Relaxed structures: Ti2CN

Films of Ti2CN with (110) faces were cut to different thicknesses. Each has the bulk's composition, and bare surfaces. Indices refer to the conventional cell of the ordered crystal (P4/mmm). On the cubic axes of the simpler crystal in which C and N aren't told apart, (110) is of the type {100}. The in-plane lattice was held at the bulk's, and all atoms relaxed.

The (110) surface of Ti2CN (P4/mmm), 4.3 Å film, relaxed in PBE (VASP):
8
Lattice="4.2901 0 0 0 4.2879 0 0 0 15.1435" pbc="T T F"
N 0 0 6.501
C 2.145 2.144 6.455
Ti 2.145 0 6.578
Ti 0 2.144 6.6
Ti 0 0 8.544
N 0 2.144 8.643
Ti 2.145 2.144 8.566
C 2.145 0 8.689
